Tetragonal MgCu2TiS4 from first principles

This crystal was modelled from MgAg2TiS4 (I-4) by replacing Ag by Cu.

Structure relaxed by r2SCAN in the program VASP. Relaxed separately: the hybrid HSE06 (VASP), PBEsol (GPAW) and the machine-learned potential PET-OMat-S+D3(BJ).

Computing times, on virtual CPUs of a shared Intel Xeon server
Method | k-points | One run
r2SCAN (VASP) | 6×6×6 | not given
PBEsol (GPAW) | 6×6×6 | 2.3 min on 2 CPUs
mBJ (VASP) | 6×6×6 | not given
HLE17 (VASP) | 6×6×6 | not given
RS-DDH (VASP) | 3×3×3 | not given
HSE06 (VASP) | 3×3×3 | not given
PET-OMat-S+D3(BJ) | n/a | under 1 s on 1 CPU
PBEsol+DMFT (w2dynamics) | 8×8×8 | not given
One run is the wall time to compute the 8-atom cell from scratch, at fixed geometry with those k-points, plus any analysis of its bands, orbitals and charges, which differs between methods. One run of RS-DDH (VASP) leaves out the run for its permittivity. Semilocal runs correct the energies, forces and stresses of HSE06 (VASP) for a coarse k-mesh, and a single run's time leaves them out. DMFT's k-points and times are for primitive cells, which can have fewer atoms, and one run covers its bands and all the iterations of its loop.

The formation energy's elemental references include the S8 molecule. The HSE06 k-mesh is coarse, which can put its gap about 0.05 eV off.

data_MgCu2TiS4
_symmetry_space_group_name_H-M 'I-4'
_symmetry_Int_Tables_number 82
_cell_length_a 5.375
_cell_length_b 5.375
_cell_length_c 10.831
_cell_angle_alpha 90
_cell_angle_beta 90
_cell_angle_gamma 90
loop_
_atom_site_label
_atom_site_fract_x
_atom_site_fract_y
_atom_site_fract_z
Mg1 0 0 0.5
S1 0.2594 0.2627 0.37
Ti1 0 0.5 0.25
Cu1 0 0 0
Cu2 0.5 0 0.25

Mg has 4 S at 2.43 Å; Ti has 4 S at 2.29 Å; Cu has 4 S at 2.30 to 2.31 Å.

Property | r2SCAN | HSE06 | PBEsol | PET-OMat-S+D3(BJ)
Band gap (eV) | 1.14 | 2.10 | 0.94 | n/a
Formation energy (eV/atom) | −1.076 | −1.029 | −0.917 | −0.941
Volume per atom (Å³) | 19.56 | 19.80 | 19.23 | 19.12
Bulk modulus (GPa) | 77 | n/a | 81 | 81
Shear modulus (GPa) | 22 | n/a | 18 | 17
Debye temperature from elasticity (K) | 310 | n/a | 283 | 277

In r2SCAN the gap is indirect; the valence edge is mainly Cu d and S p; the conduction edge is mainly Ti d. Dynamical mean-field theory (PBEsol+DMFT in w2dynamics; U = 3.7 eV and J = 0.57 eV on Ti d; a static U of 3 eV on S p) describes the paramagnet at 600 K. Such results depend on U and J, and a gap is typically 0.6 eV off. The paramagnet is an insulator, whose states are 7% Ti d just below the gap and 76% just above. It has a gap of about 0.8 eV and no large unscreened d moment.

At 0 K, PBEsol finds no imaginary vibration at the zone centre.